Computed properties of SrAg6Si2 (P4/mmm)

This crystal was built from CaAg6Si2 (P4/mmm) by replacing Ca by Sr.

How was it computed?
r2SCAN: meta-GGA DFT (our DFT code), gave the structure
HSE06: hybrid DFT (our DFT code), relaxed for itself
PBEsol: plane-wave DFT (our DFT code), relaxed for itself
PET-OMAD-S: machine-learned potential, relaxed for itself

Computing times, on virtual CPUs of a shared AMD EPYC server
Method | k-points | One run
r2SCAN (our DFT code) | 7×7×4 | 40 s on 1 CPU
PBEsol (our DFT code) | 7×7×4 | 22 s on 1 CPU
SCAN (VASP) | 7×7×4 | not given
SCAN+rVV10 (VASP) | 7×7×4 | not given
HSE06 (our DFT code) | 7×7×4 | 42 s on 6 CPUs
PET-OMAD-S | n/a | under 1 s on 1 CPU
One run is the wall time to compute the 9-atom cell from scratch, at fixed geometry with those k-points, plus any analysis of its bands, orbitals and charges, which differs between methods.

HSE06 tends to make a metal's bands too wide and its moments too large, so a GGA is often nearer to measurement. The density of states is a broadened average over interpolated bands, and can be 20% or more from the value at the Fermi level itself.

Where are the atoms?
The crystal is tetragonal, P4/mmm (No. 123), with a = 4.411 Å, c = 8.769 Å. Its sites are Si 2h (1/2, 1/2, 0.135); Sr 1a (0, 0, 0); Ag 1b (0, 0, 1/2), 1d (1/2, 1/2, 1/2), 4i (0, 1/2, 0.290).

What is known of its stability?
At 0 K, PBEsol finds no imaginary vibration at the zone centre.

What does the calculation predict?
Property | r2SCAN | HSE06 | PBEsol | PET-OMAD-S
Formation energy (eV/atom) | −0.153 | −0.133 | −0.183 | −0.168
Volume per atom (Å³) | 18.96 | 19.26 | 18.30 | 18.27
Bulk modulus (GPa) | 87 | 79 | 96 | 89
Density of states at E_F (states/eV per atom) | 0.28 | 0.25 | 0.30 | n/a
Shear modulus (GPa) | 36 | 35 | 39 | 31
Debye temperature from elasticity (K) | 271 | 268 | 279 | 249
Highest phonon at Γ (cm⁻¹) | n/a | 385 | 379 | 361

It has no band gap in r2SCAN. It has none in HSE06 either. With 10×10×5 k-points in place of 7×7×4, r2SCAN gives a shear modulus of 33 GPa and a Debye temperature from elasticity of 259 K.